Computed properties of TaMoC2 (P-3m1)

This crystal was built from TaMoN2 (P-3m1; itself made from MoN by substitution) by replacing N by C.

Method
Structure relaxed by PBE in the program Quantum ESPRESSO. Relaxed separately: the machine-learned potential MACE-MPA-0.

Computing times, on virtual CPUs of a shared server
Method | k-points | One run
PBE (Quantum ESPRESSO) | 15×15×7 | 88 s on 4 CPUs
r2SCAN (VASP) | 15×15×7 | not given
MACE-MPA-0 | n/a | under 1 s on 1 CPU
One run is the wall time to compute the 4-atom cell from scratch, at fixed geometry with those k-points, plus any analysis of its bands, orbitals and charges, which differs between methods.

The density of states is a broadened average over interpolated bands, and can be 20% or more from the value at the Fermi level itself. The formation energy's elemental references include diamond-cubic C. The Fermi velocity is from interpolated bands, which at times puts it 10 to 20% too low.

Structure
The crystal is trigonal (P-3m1). Its primitive cell in POSCAR format:
TaMoC2
1.0
3.0081 0 0
-1.504 2.6051 0
0 0 5.6912
C Mo Ta
2 1 1
Direct
0.6667 0.3333 0.2441
0.3333 0.6667 0.7559
0 0 0
0 0 0.5

Properties
Property | Method and value
Formation energy (eV/atom) | PBE gives −0.110, MACE-MPA-0 gives −0.190
Volume per atom (Å³) | PBE gives 11.15, MACE-MPA-0 gives 11.05
Bulk modulus (GPa) | MACE-MPA-0 gives 406
Density of states at E_F (states/eV per atom) | PBE gives 0.58
Mean Fermi velocity (10⁵ m/s) | PBE gives 3.8

It has no band gap in PBE, and the states at the Fermi level are mainly Mo d and Ta d.

Stability
At 0 K, MACE-MPA-0 finds no imaginary vibration in a supercell of 16 atoms.